Relaxed structures: VCo3

Biaxial strain was applied to VCo3 in the (0001) plane. Positive strain is tensile. The atoms and the rest of the lattice relaxed, so that the only stress is the imposed one.

VCo3 (P63/mmc), -3% biaxial strain in the (0001) plane, relaxed in r2SCAN:
{"group": "P6_3/mmc", "cell": {"a": 4.776, "c": 12.181}, "sites": [["Co", "6h", 0.0088, 0.5044, 0.75], ["Co", "12k", 0.1664, 0.3327, 0.5822], ["V", "2b", 0, 0, 0.25], ["V", "4f", "1/3", "2/3", 0.0888]]}

VCo3 (P63/mmc), -3% biaxial strain in the (0001) plane, relaxed in PBEsol:
{"group": "P6_3/mmc", "cell": {"a": 4.762, "c": 12.146}, "sites": [["Co", "6h", 0.0087, 0.5043, 0.75], ["Co", "12k", 0.1663, 0.3327, 0.5823], ["V", "2b", 0, 0, 0.25], ["V", "4f", "1/3", "2/3", 0.0892]]}

VCo3 (P63/mmc), -1.5% biaxial strain in the (0001) plane, relaxed in r2SCAN:
{"group": "P6_3/mmc", "cell": {"a": 4.85, "c": 12.091}, "sites": [["Co", "6h", 0.009, 0.5045, 0.75], ["Co", "12k", 0.1662, 0.3325, 0.5824], ["V", "2b", 0, 0, 0.25], ["V", "4f", "1/3", "2/3", 0.0887]]}

VCo3 (P63/mmc), -1.5% biaxial strain in the (0001) plane, relaxed in PBEsol:
{"group": "P6_3/mmc", "cell": {"a": 4.836, "c": 12.055}, "sites": [["Co", "6h", 0.009, 0.5045, 0.75], ["Co", "12k", 0.1662, 0.3324, 0.5824], ["V", "2b", 0, 0, 0.25], ["V", "4f", "1/3", "2/3", 0.0891]]}

VCo3 (P63/mmc), +1.5% biaxial strain in the (0001) plane, relaxed in r2SCAN:
{"group": "P6_3/mmc", "cell": {"a": 4.997, "c": 11.914}, "sites": [["Co", "6h", 0.0092, 0.5046, 0.75], ["Co", "12k", 0.1659, 0.3318, 0.5827], ["V", "2b", 0, 0, 0.25], ["V", "4f", "1/3", "2/3", 0.0889]]}

VCo3 (P63/mmc), +1.5% biaxial strain in the (0001) plane, relaxed in PBEsol:
{"group": "P6_3/mmc", "cell": {"a": 4.983, "c": 11.876}, "sites": [["Co", "6h", 0.0094, 0.5047, 0.75], ["Co", "12k", 0.1658, 0.3317, 0.5828], ["V", "2b", 0, 0, 0.25], ["V", "4f", "1/3", "2/3", 0.0892]]}

VCo3 (P63/mmc), +3% biaxial strain in the (0001) plane, relaxed in r2SCAN:
{"group": "P6_3/mmc", "cell": {"a": 5.071, "c": 11.824}, "sites": [["Co", "6h", 0.0092, 0.5046, 0.75], ["Co", "12k", 0.1657, 0.3314, 0.5828], ["V", "2b", 0, 0, 0.25], ["V", "4f", "1/3", "2/3", 0.089]]}

VCo3 (P63/mmc), +3% biaxial strain in the (0001) plane, relaxed in PBEsol:
{"group": "P6_3/mmc", "cell": {"a": 5.057, "c": 11.789}, "sites": [["Co", "6h", 0.0096, 0.5048, 0.75], ["Co", "12k", 0.1656, 0.3312, 0.5829], ["V", "2b", 0, 0, 0.25], ["V", "4f", "1/3", "2/3", 0.0893]]}

VCo3 (P63/mmc), +3% biaxial strain in the (0001) plane, other dimensions held, relaxed in r2SCAN:
{"group": "P6_3/mmc", "cell": {"a": 5.071, "c": 12.002}, "sites": [["Co", "6h", 0.0094, 0.5047, 0.75], ["Co", "12k", 0.1658, 0.3316, 0.5828], ["V", "2b", 0, 0, 0.25], ["V", "4f", "1/3", "2/3", 0.0892]]}

VCo3 (P63/mmc), +3% biaxial strain in the (0001) plane, other dimensions held, relaxed in PBEsol:
{"group": "P6_3/mmc", "cell": {"a": 5.057, "c": 11.966}, "sites": [["Co", "6h", 0.0098, 0.5049, 0.75], ["Co", "12k", 0.1657, 0.3313, 0.5829], ["V", "2b", 0, 0, 0.25], ["V", "4f", "1/3", "2/3", 0.0896]]}
